Crystal record: LiFe6Si3Ge (R3m)

This crystal was built from LiFe6Ge4 (R-3m) by replacing 75% of the Ge by Si in an ordered pattern.

We optimised the atoms and lattice with plane-wave PBEsol in GPAW, keeping the symmetry. For comparison we relaxed it with the machine-learned potential PET-OMat-S.

Computing times, on virtual CPUs of a shared server
Method | k-points | One run
PBEsol (GPAW) | 8×8×8 | 3.1 min on 8 CPUs
PET-OMat-S | n/a | under 1 s on 1 CPU
One run is the wall time to compute the 11-atom cell from scratch, at fixed geometry with those k-points, plus any analysis of its bands, orbitals and charges, which differs between methods.

The density of states is a broadened average over interpolated bands, and can be 20% or more from the value at the Fermi level itself. The spins were started parallel, and another order may lie lower.

Property | PBEsol | PET-OMat-S
Formation energy (eV/atom) | −0.366 | −0.289
Spin moment per atom (μB) | 0.82 | n/a
Volume per atom (Å³) | 11.75 | 12.06
Bulk modulus (GPa) | n/a | 165
Density of states within 0.4 eV of E_F (states/eV per atom) | 0.72 | n/a

It has no band gap in PBEsol, and the states at the Fermi level are mainly Fe d.

At 0 K, PET-OMat-S finds no imaginary vibration in a supercell of 44 atoms.

The crystal is trigonal, R3m (No. 160, hexagonal axes), with a = 4.872 Å, c = 18.856 Å. Its sites are Li 3a (0, 0, 0.0003); Fe 9b (0.1712, 0.3423, 0.2291), 9b (0.0042, 0.5021, 0.1040); Si 3a (0, 0, 0.1290), 3a (0, 0, 0.6679), 3a (0, 0, 0.8715); Ge 3a (0, 0, 0.3319).